Relaxed structures: Pt16GaCu15

A second Ga atom was put on Cu sites at different distances from the first, in Ga-doped PtCu. All runs used one cell of 32 atoms, in which the atoms and the lattice relaxed.

Pt16GaCu15 (R-3m), relaxed in r2SCAN:
{"group": "R-3m", "cell": {"a": 10.936, "c": 12.685}, "sites": [["Cu", "9e", 0, 0.5, 0], ["Cu", "18f", 0, 0.2573, 0], ["Cu", "18h", 0.0821, 0.1641, 0.6682], ["Ga", "3a", 0, 0, 0], ["Pt", "3b", 0, 0, 0.5], ["Pt", "9d", 0, 0.5, 0.5], ["Pt", "18g", 0, 0.2486, 0.5], ["Pt", "18h", 0.084, 0.168, 0.1626]]}

Pt16GaCu15 (R-3m), relaxed in PBEsol:
{"group": "R-3m", "cell": {"a": 10.863, "c": 12.657}, "sites": [["Cu", "9e", 0, 0.5, 0], ["Cu", "18f", 0, 0.2565, 0], ["Cu", "18h", 0.0823, 0.1645, 0.6679], ["Ga", "3a", 0, 0, 0], ["Pt", "3b", 0, 0, 0.5], ["Pt", "9d", 0, 0.5, 0.5], ["Pt", "18g", 0, 0.2488, 0.5], ["Pt", "18h", 0.084, 0.168, 0.1634]]}

Pt16GaCu15 (R-3m), relaxed in r2SCAN+SOC:
{"group": "R-3m", "cell": {"a": 10.926, "c": 12.685}, "sites": [["Cu", "9d", 0, 0.5, 0.5], ["Cu", "18g", 0, 0.2571, 0.5], ["Cu", "18h", 0.0821, 0.1642, 0.1682], ["Ga", "3b", 0, 0, 0.5], ["Pt", "3a", 0, 0, 0], ["Pt", "9e", 0, 0.5, 0], ["Pt", "18f", 0, 0.2487, 0], ["Pt", "18h", 0.084, 0.168, 0.6628]]}

Pt8GaCu7 (C2/m), close pair, relaxed in r2SCAN:
{"group": "C2/m", "cell": {"a": 10.584, "b": 10.961, "c": 7.605, "beta": 92.96}, "sites": [["Cu", "4g", 0, 0.3823, 0], ["Cu", "4i", 0.1298, 0.5, 0.7504], ["Cu", "4i", 0.1326, 0, 0.7348], ["Cu", "8j", 0.1307, 0.2554, 0.7428], ["Cu", "8j", 0.2496, 0.1244, 0.4953], ["Ga", "4g", 0, 0.1374, 0], ["Pt", "4h", 0, 0.1262, 0.5], ["Pt", "4h", 0, 0.3764, 0.5], ["Pt", "4i", 0.1146, 0, 0.2405], ["Pt", "4i", 0.1235, 0.5, 0.2527], ["Pt", "8j", 0.1206, 0.2518, 0.2488], ["Pt", "8j", 0.2465, 0.1249, 0.9946]]}

Pt8GaCu7 (C2/m), close pair, relaxed in PBEsol:
{"group": "C2/m", "cell": {"a": 10.549, "b": 10.888, "c": 7.564, "beta": 92.69}, "sites": [["Cu", "4h", 0, 0.1183, 0.5], ["Cu", "4i", 0.129, 0, 0.2502], ["Cu", "4i", 0.1317, 0.5, 0.2367], ["Cu", "8j", 0.1299, 0.2452, 0.2434], ["Cu", "8j", 0.2496, 0.3757, 0.9959], ["Ga", "4h", 0, 0.3632, 0.5], ["Pt", "4g", 0, 0.1237, 0], ["Pt", "4g", 0, 0.374, 0], ["Pt", "4i", 0.1162, 0.5, 0.7421], ["Pt", "4i", 0.1238, 0, 0.7524], ["Pt", "8j", 0.1214, 0.2483, 0.7494], ["Pt", "8j", 0.2472, 0.3751, 0.4954]]}

Pt8GaCu7 (C2/m), middle pair, relaxed in r2SCAN:
{"group": "C2/m", "cell": {"a": 10.572, "b": 10.954, "c": 7.612, "beta": 92.9}, "sites": [["Cu", "4h", 0, 0.1342, 0.5], ["Cu", "4h", 0, 0.3789, 0.5], ["Cu", "4i", 0.1254, 0.5, 0.2539], ["Cu", "8j", 0.1245, 0.2571, 0.2508], ["Cu", "8j", 0.2486, 0.374, 0.0074], ["Ga", "4i", 0.1251, 0, 0.2458], ["Pt", "4g", 0, 0.1272, 0], ["Pt", "4g", 0, 0.3764, 0], ["Pt", "4i", 0.1208, 0, 0.7442], ["Pt", "4i", 0.128, 0.5, 0.7547], ["Pt", "8j", 0.1255, 0.2515, 0.7504], ["Pt", "8j", 0.2467, 0.1253, 0.4959]]}

Pt8GaCu7 (C2/m), middle pair, relaxed in PBEsol:
{"group": "C2/m", "cell": {"a": 10.535, "b": 10.881, "c": 7.574, "beta": 92.63}, "sites": [["Cu", "4h", 0, 0.133, 0.5], ["Cu", "4h", 0, 0.3784, 0.5], ["Cu", "4i", 0.1253, 0.5, 0.2532], ["Cu", "8j", 0.1246, 0.2564, 0.2507], ["Cu", "8j", 0.2486, 0.3739, 0.0065], ["Ga", "4i", 0.1252, 0, 0.2464], ["Pt", "4g", 0, 0.1272, 0], ["Pt", "4g", 0, 0.3762, 0], ["Pt", "4i", 0.1217, 0, 0.7451], ["Pt", "4i", 0.1273, 0.5, 0.754], ["Pt", "8j", 0.1254, 0.2513, 0.7503], ["Pt", "8j", 0.2473, 0.1253, 0.4966]]}

Pt8GaCu7 (P2/m), far pair, relaxed in r2SCAN:
{"group": "P2/m", "cell": {"a": 5.292, "b": 5.473, "c": 7.609, "beta": 92.82}, "sites": [["Cu", "1a", 0, 0, 0], ["Cu", "1b", 0, 0.5, 0], ["Cu", "1h", 0.5, 0.5, 0.5], ["Cu", "4o", 0.2398, 0.2529, 0.7566], ["Ga", "1g", 0.5, 0, 0.5], ["Pt", "1c", 0, 0, 0.5], ["Pt", "1d", 0.5, 0, 0], ["Pt", "1e", 0.5, 0.5, 0], ["Pt", "1f", 0, 0.5, 0.5], ["Pt", "4o", 0.2585, 0.2504, 0.2516]]}

Pt8GaCu7 (P2/m), far pair, relaxed in PBEsol:
{"group": "P2/m", "cell": {"a": 5.273, "b": 5.438, "c": 7.571, "beta": 92.57}, "sites": [["Cu", "1a", 0, 0, 0], ["Cu", "1b", 0, 0.5, 0], ["Cu", "1h", 0.5, 0.5, 0.5], ["Cu", "4o", 0.2411, 0.2528, 0.756], ["Ga", "1g", 0.5, 0, 0.5], ["Pt", "1c", 0, 0, 0.5], ["Pt", "1d", 0.5, 0, 0], ["Pt", "1e", 0.5, 0.5, 0], ["Pt", "1f", 0, 0.5, 0.5], ["Pt", "4o", 0.257, 0.2506, 0.2511]]}

Pt8GaCu7 (P2/m), far pair, relaxed in r2SCAN+SOC:
{"group": "P2/m", "cell": {"a": 5.295, "b": 5.468, "c": 7.6, "beta": 92.75}, "sites": [["Cu", "1a", 0, 0, 0], ["Cu", "1b", 0, 0.5, 0], ["Cu", "1h", 0.5, 0.5, 0.5], ["Cu", "4o", 0.24, 0.2529, 0.7565], ["Ga", "1g", 0.5, 0, 0.5], ["Pt", "1c", 0, 0, 0.5], ["Pt", "1d", 0.5, 0, 0], ["Pt", "1e", 0.5, 0.5, 0], ["Pt", "1f", 0, 0.5, 0.5], ["Pt", "4o", 0.2581, 0.2505, 0.2516]]}
